CdHgZn2S4 (I-4)

This crystal was modelled from CdZnSe2 (I-42d) by replacing 50% of the Cd by Hg in an ordered pattern, then replacing Se by S.

How was it computed?
Our DFT code relaxed the cell in HSE06, with our DFT code's soft PAW datasets, plane waves to 420 eV, Gaussian smearing of 0.02 eV, and energies, forces and stresses corrected to twice the k-points along each axis by r2SCAN's change. A copy was also relaxed with r2SCAN (our DFT code).

Computing times, on virtual CPUs of a shared Intel Xeon server
Method | k-points | One run
HSE06 (our DFT code) | 4×4×4 | 2.2 min on 2 CPUs
r2SCAN (our DFT code) | 6×6×6 | 2.6 min on 1 CPU
r2SCAN+D3(BJ) (our DFT code) | 6×6×6 | 58 s on 1 CPU
TASK (VASP) | 6×6×6 | not given
r2SCAN0 (VASP) | 3×3×3 | not given
One run is the wall time to compute the 8-atom cell from scratch, at fixed geometry with those k-points, plus any analysis of its bands, orbitals and charges, which differs between methods. Semilocal runs correct the energies, forces and stresses of HSE06 (our DFT code) for a coarse k-mesh, and a single run's time leaves them out.

Spin-orbit coupling is left out of the properties listed below, though the crystal holds Hg. The formation energy's elemental references include the S8 molecule.

What does the calculation predict?
Property | Method and value
Band gap (eV) | HSE06 gives 2.06, r2SCAN gives 1.43
Formation energy (eV/atom) | HSE06 gives −0.739, r2SCAN gives −0.756
Volume per atom (Å³) | HSE06 gives 22.62, r2SCAN gives 22.38

In HSE06 the gap is direct. r2SCAN0 typically makes a semiconductor's gap 0.7 eV too wide. The hybrid r2SCAN0 in the program VASP disagrees on the band gap, giving 2.96 eV. LDA in the program GPAW disagrees on the band gap, giving 0.79 eV.

What is known of its stability?
At 0 K, HSE06 finds no imaginary vibration at the zone centre.

Where are the atoms?
The crystal is tetragonal (I-4). Its primitive cell in JSON:
{"lattice_angstrom": [[-2.8414, 2.8414, 5.6032], [2.8414, -2.8414, 5.6032], [2.8414, 2.8414, -5.6032]], "species": ["Zn", "Zn", "S", "S", "S", "S", "Hg", "Cd"], "fractional": [[0.25, 0.75, 0.5], [0.5, 0.5, 0.0], [0.5962, 0.627, 0.472], [0.373, 0.845, 0.9692], [0.155, 0.1242, 0.528], [0.8758, 0.4038, 0.0308], [0.75, 0.25, 0.5], [0.0, 0.0, 0.0]]}